Relaxed structures: FeNiB2

Biaxial strain was applied to FeNiB2 in the (001) plane. Positive strain is tensile. Indices refer to the conventional cell of the ordered crystal (Imma). On the tetragonal axes of the simpler crystal in which Fe and Ni aren't told apart, (001) is of the type {001}. The atoms and the rest of the lattice relaxed, so that the only stress is the imposed one.

FeNiB2 (Imma), +1.5% biaxial strain in the (001) plane, spin-polarized, relaxed in PBEsol (VASP):
{"group": "Imma", "cell": {"a": 2.949, "b": 2.987, "c": 14.358}, "sites": [["B", "4e", 0, 0.25, 0.2128], ["B", "4e", 0, 0.25, 0.5345], ["Fe", "4e", 0, 0.25, 0.0718], ["Ni", "4e", 0, 0.25, 0.6792]]}

FeNiB2 (Imma), +3% biaxial strain in the (001) plane, spin-polarized, relaxed in PBEsol (VASP):
{"group": "Imma", "cell": {"a": 2.993, "b": 3.031, "c": 14.216}, "sites": [["B", "4e", 0, 0.25, 0.2868], ["B", "4e", 0, 0.25, 0.9658], ["Fe", "4e", 0, 0.25, 0.4283], ["Ni", "4e", 0, 0.25, 0.8207]]}

FeNiB2 (Imma), +4.5% biaxial strain in the (001) plane, spin-polarized, relaxed in PBEsol (VASP):
{"group": "Imma", "cell": {"a": 3.036, "b": 3.075, "c": 14.083}, "sites": [["B", "4e", 0, 0.25, 0.2138], ["B", "4e", 0, 0.25, 0.5338], ["Fe", "4e", 0, 0.25, 0.0716], ["Ni", "4e", 0, 0.25, 0.6794]]}

FeNiB2 (Imma), +4.5% biaxial strain in the (001) plane, other dimensions held, spin-polarized, relaxed in PBEsol (VASP):
{"group": "Imma", "cell": {"a": 3.036, "b": 3.075, "c": 14.512}, "sites": [["B", "4e", 0, 0.25, 0.2134], ["B", "4e", 0, 0.25, 0.5338], ["Fe", "4e", 0, 0.25, 0.0715], ["Ni", "4e", 0, 0.25, 0.6796]]}
